Computed properties of Ni2Pd4Cu3Al3 (P3m1)

This crystal was derived from Ni2Ag4Cu3Sn3 (P3m1; itself made from Cu3Sn by substitution) by replacing Ag by Pd, then replacing Sn by Al.

Method
r2SCAN: meta-GGA DFT (VASP), gave the structure
SevenNet-l3i5: machine-learned potential, relaxed for itself
LDA: plane-wave DFT (GPAW), at the r2SCAN geometry

Computing times, on virtual CPUs of a shared Intel Xeon server
Method | k-points | One run
r2SCAN (VASP) | 8×8×3 | not given
LDA (GPAW) | 8×8×3 | 4.6 min on 2 CPUs
revTPSS (VASP) | 8×8×3 | not given
SevenNet-l3i5 | n/a | 1.1 s on 1 CPU
One run is the wall time to compute the 12-atom cell from scratch, at fixed geometry with those k-points, plus any analysis of its bands, orbitals and charges, which differs between methods.

A machine-learned potential finds that this structure, once disturbed, distorts and gains at least 36 meV per atom. The properties listed below are for a state with no moment on Ni. The density of states is a broadened average over interpolated bands, and can be 20% or more from the value at the Fermi level itself.

Structure
The crystal is trigonal (P3m1). Its primitive cell in extended XYZ format, in Å:
12
Lattice="4.1856 0 0 -2.0928 3.6248 0 0 0 10.3108" pbc="T T T"
Ni 2.093 1.208 0.726
Ni 2.093 1.208 8.705
Cu 0 0 5.204
Cu 0 2.417 4.308
Cu 0 2.417 9.364
Pd 0 2.417 1.578
Pd 0 0 2.73
Pd 2.093 1.208 5.988
Pd 0 0 7.803
Al 0 0 0.081
Al 2.093 1.208 3.321
Al 0 2.417 6.9

Properties
Property | r2SCAN | SevenNet-l3i5 | LDA
Formation energy (eV/atom) | −0.430 | −0.430 | n/a
Volume per atom (Å³) | 13.04 | 13.39 | n/a
Density of states within 0.4 eV of E_F (states/eV per atom) | 0.48 | n/a | 0.52

It has no band gap in r2SCAN, and the states at the Fermi level are mainly Ni d and Pd d.

Stability
At 0 K, SevenNet-l3i5 finds almost no stiffness against one strain.